Relaxed structures: K2GeF6

A uniaxial stress strained K2GeF6 along [0001]. Positive strain is tensile. The atoms and the rest of the lattice relaxed, so that the only stress is the imposed one.

K2GeF6 (P-3m1), relaxed in PBEsol (VASP):
{"group": "P-3m1", "cell": {"a": 5.629, "c": 4.645}, "sites": [["F", "6i", 0.1546, 0.3093, 0.2194], ["Ge", "1a", 0, 0, 0], ["K", "2d", "1/3", "2/3", 0.7037]]}

K2GeF6 (P-3m1), relaxed in LDA (GPAW):
{"group": "P-3m1", "cell": {"a": 5.466, "c": 4.456}, "sites": [["F", "6i", 0.1584, 0.3168, 0.226], ["Ge", "1a", 0, 0, 0], ["K", "2d", "1/3", "2/3", 0.7045]]}

K2GeF6 (P-3m1), -1.5% uniaxial strain along [0001], relaxed in PBEsol (VASP):
{"group": "P-3m1", "cell": {"a": 5.644, "c": 4.575}, "sites": [["F", "6i", 0.1545, 0.3091, 0.2217], ["Ge", "1a", 0, 0, 0], ["K", "2d", "1/3", "2/3", 0.7052]]}

K2GeF6 (P-3m1), -1.5% uniaxial strain along [0001], relaxed in LDA (GPAW):
{"group": "P-3m1", "cell": {"a": 5.485, "c": 4.388}, "sites": [["F", "6i", 0.1583, 0.3166, 0.2281], ["Ge", "1a", 0, 0, 0], ["K", "2d", "1/3", "2/3", 0.7072]]}

K2GeF6 (P-3m1), -0.75% uniaxial strain along [0001], relaxed in PBEsol (VASP):
{"group": "P-3m1", "cell": {"a": 5.636, "c": 4.61}, "sites": [["F", "6i", 0.1546, 0.3092, 0.2205], ["Ge", "1a", 0, 0, 0], ["K", "2d", "1/3", "2/3", 0.7044]]}

K2GeF6 (P-3m1), -0.75% uniaxial strain along [0001], relaxed in LDA (GPAW):
{"group": "P-3m1", "cell": {"a": 5.475, "c": 4.421}, "sites": [["F", "6i", 0.1583, 0.3167, 0.2271], ["Ge", "1a", 0, 0, 0], ["K", "2d", "1/3", "2/3", 0.7058]]}

K2GeF6 (P-3m1), +0.75% uniaxial strain along [0001], relaxed in PBEsol (VASP):
{"group": "P-3m1", "cell": {"a": 5.622, "c": 4.68}, "sites": [["F", "6i", 0.1547, 0.3094, 0.2183], ["Ge", "1a", 0, 0, 0], ["K", "2d", "1/3", "2/3", 0.7033]]}

K2GeF6 (P-3m1), +0.75% uniaxial strain along [0001], relaxed in LDA (GPAW):
{"group": "P-3m1", "cell": {"a": 5.457, "c": 4.488}, "sites": [["F", "6i", 0.1585, 0.317, 0.225], ["Ge", "1a", 0, 0, 0], ["K", "2d", "1/3", "2/3", 0.7028]]}

K2GeF6 (P-3m1), +1.5% uniaxial strain along [0001], relaxed in PBEsol (VASP):
{"group": "P-3m1", "cell": {"a": 5.615, "c": 4.715}, "sites": [["F", "6i", 0.1547, 0.3095, 0.2171], ["Ge", "1a", 0, 0, 0], ["K", "2d", "1/3", "2/3", 0.703]]}

K2GeF6 (P-3m1), +1.5% uniaxial strain along [0001], relaxed in LDA (GPAW):
{"group": "P-3m1", "cell": {"a": 5.448, "c": 4.521}, "sites": [["F", "6i", 0.1586, 0.3172, 0.2239], ["Ge", "1a", 0, 0, 0], ["K", "2d", "1/3", "2/3", 0.7013]]}

K2GeF6 (P-3m1), +1.5% uniaxial strain along [0001], other dimensions held, relaxed in PBEsol (VASP):
{"group": "P-3m1", "cell": {"a": 5.629, "c": 4.715}, "sites": [["F", "6i", 0.1544, 0.3089, 0.2171], ["Ge", "1a", 0, 0, 0], ["K", "2d", "1/3", "2/3", 0.7035]]}

K2GeF6 (P-3m1), +1.5% uniaxial strain along [0001], other dimensions held, relaxed in LDA (GPAW):
{"group": "P-3m1", "cell": {"a": 5.466, "c": 4.521}, "sites": [["F", "6i", 0.1582, 0.3163, 0.2238], ["Ge", "1a", 0, 0, 0], ["K", "2d", "1/3", "2/3", 0.7016]]}
